SrZnAsH (P3m1)

The starting structure is a calculated one from the Alexandria database (agm005180744).

r2SCAN: meta-GGA DFT (VASP), gave the structure
G0W0@HSE06: many-body GW (VASP), at the r2SCAN geometry

Computing times, on virtual CPUs of a shared Intel Xeon server
Method | k-points | One run
r2SCAN (VASP) | 7×7×6 | 1.8 min on 1 CPU
MGGAC (VASP) | 7×7×6 | 4.2 min on 1 CPU
revTPSS (VASP) | 7×7×6 | 2.7 min on 1 CPU
HSE06 (VASP) | 4×4×3 | 2.5 min on 1 CPU
G0W0@HSE06 (VASP) | 3×3×2 | 7.3 min on 4 CPUs
QSGW (VASP) | 3×3×2 | 25 min on 8 CPUs
RPA@r2SCAN (VASP) | n/a | 66 min on 8 CPUs
One run is the wall time to compute the 4-atom cell from scratch, at fixed geometry with those k-points, plus any analysis of its bands, orbitals and charges, which differs between methods. The RPA's time for a cell covers about twenty starts of its program, on the primitive cell and several k-meshes, which count as one run.

The G0W0@HSE06 k-mesh misses a band edge, which was reached by a step of 0.34 eV along the r2SCAN bands. A mobility here is the drift mobility that phonons alone allow, with no impurities, defects or alloy disorder; a Hall mobility can be 0.6 to 2 times that. It is from the Boltzmann equation at the r2SCAN geometry, with bands fitted to a separate HSE06 run and spin–orbit coupling added. The phonons and couplings are PBEsol's, as the program for them takes no meta-GGA. The phonons are adjusted to match the speeds of sound and zone-centre vibrations of r2SCAN (VASP), and PBEsol's permittivity is lowered by a rule tuned to measured ones. In tests with r2SCAN the mobility was 0.7 to 1.2 times the highest measured one for the purest crystals (Si, Ge, GaAs and InP). Across 33 crystals this ratio was typically 1.3, as it was with PBEsol, and between 0.8 and 5 in four cases out of five. A change of under about 10% can be numerical. For electrons, two kinds of valley lie so close in energy that HSE06's usual error could change the mobility greatly.

{"space_group": "P3m1 (No. 156)", "abc_angstrom": [4.212, 4.212, 4.841], "angles": [90, 90, 120], "sites": [["H", "1b", 0.3333, 0.6667, 0.0927], ["Zn", "1b", 0.3333, 0.6667, 0.4464], ["As", "1c", 0.6667, 0.3333, 0.5592], ["Sr", "1a", 0, 0, 0.9994]]}

At 0 K, r2SCAN finds no imaginary vibration at the zone centre. The RPA's numerical error is about 5 meV per atom in a crystal with a clear gap and 15 in one without, or at times three times that, so it doesn't resolve smaller differences. In RPA@r2SCAN (VASP), at the r2SCAN geometry, this crystal's formation energy from the elements is −0.815 eV/atom.

Method | Band gap (eV) | Formation energy (eV/atom) | Volume per atom (Å³) | Electron mobility at 300 K (mean over directions), in cm²/(V s)
r2SCAN | 1.64 | −0.852 | 18.60 | 112
G0W0@HSE06 | 2.31 | n/a | n/a | n/a

In r2SCAN the gap is direct; the valence edge is mainly As p and H s; the conduction edge is mainly Zn s and As s. QSGW tends to overestimate gaps. The self-consistent QSGW in the program VASP gives a band gap of 2.47 eV. All-electron WC in the program FLEUR disagrees on the band gap, giving 1.01 eV. Local-orbital PBEsol in the program GPAW disagrees on the band gap, giving 1.01 eV.